Relaxed structures: BiSbS3

Biaxial strain was applied to BiSbS3 in the (100) plane. Positive strain is tensile. Indices refer to the conventional cell of the ordered crystal (C2). The atoms and the rest of the lattice relaxed, so that the only stress is the imposed one.

BiSbS3 (C2), +1.2% biaxial strain in the (100) plane, relaxed in PBE (GPAW):
{"group": "C2", "cell": {"a": 10.32, "b": 8.33, "c": 7.057, "beta": 104.67}, "sites": [["Bi", "4c", 0.1832, 0.3759, 0.4654], ["S", "2a", 0, 0.394, 0], ["S", "2b", 0, 0.586, 0.5], ["S", "4c", 0.1706, 0.9669, 0.1926], ["S", "4c", 0.173, 0.059, 0.7094], ["Sb", "4c", 0.1702, 0.6083, 0.9598]]}

BiSbS3 (C2), +2.4% biaxial strain in the (100) plane, relaxed in PBE (GPAW):
{"group": "C2", "cell": {"a": 10.258, "b": 8.429, "c": 7.14, "beta": 105.08}, "sites": [["Bi", "4c", 0.1852, 0.3798, 0.4698], ["S", "2a", 0, 0.3941, 0], ["S", "2b", 0, 0.5863, 0.5], ["S", "4c", 0.1691, 0.9648, 0.1879], ["S", "4c", 0.172, 0.06, 0.7059], ["Sb", "4c", 0.1717, 0.6053, 0.9634]]}

BiSbS3 (C2), +3.6% biaxial strain in the (100) plane, relaxed in PBE (GPAW):
{"group": "C2", "cell": {"a": 10.217, "b": 8.528, "c": 7.224, "beta": 105.44}, "sites": [["Bi", "4c", 0.1867, 0.3836, 0.4745], ["S", "2a", 0, 0.3938, 0], ["S", "2b", 0, 0.5871, 0.5], ["S", "4c", 0.1683, 0.9632, 0.1834], ["S", "4c", 0.1716, 0.0605, 0.7026], ["Sb", "4c", 0.1727, 0.6023, 0.9673]]}

BiSbS3 (C2), +3.6% biaxial strain in the (100) plane, other dimensions held, relaxed in PBE (GPAW):
{"group": "C2", "cell": {"a": 10.401, "b": 8.528, "c": 7.224, "beta": 104.78}, "sites": [["Bi", "4c", 0.1833, 0.3842, 0.4742], ["S", "2a", 0, 0.3926, 0], ["S", "2b", 0, 0.5879, 0.5], ["S", "4c", 0.1743, 0.9658, 0.187], ["S", "4c", 0.1774, 0.0579, 0.7063], ["Sb", "4c", 0.1692, 0.6018, 0.9674]]}
